Relaxed structures: HfSi

One point defect at a time was put into HfSi: Si vacancy; Hf vacancy; Si-on-Hf antisite. The perfect cell has 32 atoms. Its lattice was held, and the atoms relaxed.

HfSi (Pnma), relaxed in PBEsol (GPAW):
{"group": "Pnma", "cell": {"a": 6.842, "b": 3.765, "c": 5.21}, "sites": [["Hf", "4c", 0.1755, 0.25, 0.1261], ["Si", "4c", 0.0431, 0.25, 0.6402]]}

A neutral Si vacancy in HfSi (Pnma), 32-atom cell, relaxed in PBEsol (GPAW):
31
Lattice="-6.8419 0 -5.2104 6.8419 0 -5.2104 0 -7.5298 -5.2104" pbc="T T T"
Si 0.318 -6.589 -12.279
Si -3.147 -6.589 -11.155
Hf -1.217 -4.715 -11.076
Hf -5.657 -6.589 -9.763
Hf 1.193 -6.589 -9.762
Si 3.168 -4.778 -9.765
Si -3.718 -4.716 -9.692
Hf 1.213 -2.832 -9.749
Hf -2.217 -6.589 -8.471
Hf 4.636 -6.589 -8.469
Si -0.292 -4.703 -8.547
Si 6.554 -4.698 -8.535
Hf -2.229 -2.829 -8.464
Hf 4.613 -2.819 -8.464
Si -0.287 -0.95 -8.535
Hf 2.216 -4.703 -7.17
Hf -4.626 -0.944 -7.17
Si 0.269 -6.589 -7.091
Hf -4.616 -4.714 -7.147
Si -6.544 -2.827 -7.067
Si 0.298 -2.82 -7.067
Hf 2.226 -0.934 -7.147
Hf -1.21 -4.715 -5.87
Si -3.142 -2.835 -5.921
Si 3.7 -2.813 -5.921
Hf -1.217 -0.932 -5.866
Hf 5.632 -0.932 -5.87
Si 3.168 -0.87 -4.555
Hf 1.213 -2.815 -4.538
Si -3.718 -0.931 -4.482
Si -0.292 -0.944 -3.336

A neutral Hf vacancy in HfSi (Pnma), 32-atom cell, relaxed in PBEsol (GPAW):
31
Lattice="-6.8419 0 -5.2104 6.8419 0 -5.2104 0 -7.5298 -5.2104" pbc="T T T"
Si 0.287 -6.589 -12.301
Si 3.741 -6.589 -11.214
Si -3.086 -6.589 -11.13
Hf -1.191 -4.687 -11.093
Hf -5.642 -6.589 -9.781
Hf 1.213 -6.589 -9.774
Hf 1.213 -2.828 -9.781
Si 3.128 -4.721 -9.696
Si -3.625 -4.768 -9.646
Hf 4.615 -6.589 -8.478
Si -0.389 -4.769 -8.529
Si 6.564 -4.708 -8.547
Hf -2.22 -2.809 -8.468
Hf 4.622 -2.838 -8.468
Si -0.278 -0.94 -8.547
Hf -4.64 -4.712 -7.151
Hf 2.218 -4.732 -7.154
Hf -4.624 -0.915 -7.154
Hf 2.202 -0.936 -7.151
Si 0.251 -6.589 -7.082
Si -6.549 -2.801 -7.117
Si 0.293 -2.846 -7.117
Si -3.149 -2.807 -5.929
Si 3.693 -2.841 -5.929
Hf -1.191 -0.96 -5.883
Hf -1.202 -4.693 -5.848
Hf 5.64 -0.954 -5.848
Hf 1.213 -2.819 -4.571
Si 3.128 -0.926 -4.485
Si -3.625 -0.879 -4.435
Si -0.389 -0.879 -3.319

A neutral Si-on-Hf antisite in HfSi (Pnma), 32-atom cell, relaxed in PBEsol (GPAW):
32
Lattice="-6.8419 0 -5.2104 6.8419 0 -5.2104 0 -7.5298 -5.2104" pbc="T T T"
Si 0.299 -6.589 -12.303
Si -3.088 -6.589 -11.155
Hf -1.176 -4.676 -11.113
Si 3.666 -6.589 -11.031
Hf -5.625 -6.589 -9.802
Hf 1.216 -6.589 -9.771
Hf 1.226 -2.797 -9.79
Si -3.604 -4.746 -9.664
Si 3.107 -4.686 -9.678
Si -0.372 -4.75 -8.562
Si 6.575 -4.726 -8.572
Si -0.267 -0.922 -8.572
Hf 4.617 -6.589 -8.473
Hf 4.645 -2.873 -8.492
Hf -2.196 -2.774 -8.492
Si -2.527 -6.589 -8.093
Hf -4.598 -4.733 -7.175
Hf 2.223 -4.719 -7.161
Hf -4.619 -0.928 -7.161
Hf 2.244 -0.914 -7.175
Si 0.3 -6.589 -7.113
Si -6.529 -2.815 -7.135
Si 0.313 -2.833 -7.135
Si -3.132 -2.822 -5.961
Si 3.71 -2.825 -5.961
Hf -1.215 -4.721 -5.9
Hf -1.176 -0.971 -5.902
Hf 5.627 -0.927 -5.9
Hf 1.226 -2.85 -4.58
Si 3.107 -0.961 -4.468
Si -3.604 -0.901 -4.454
Si -0.372 -0.898 -3.351
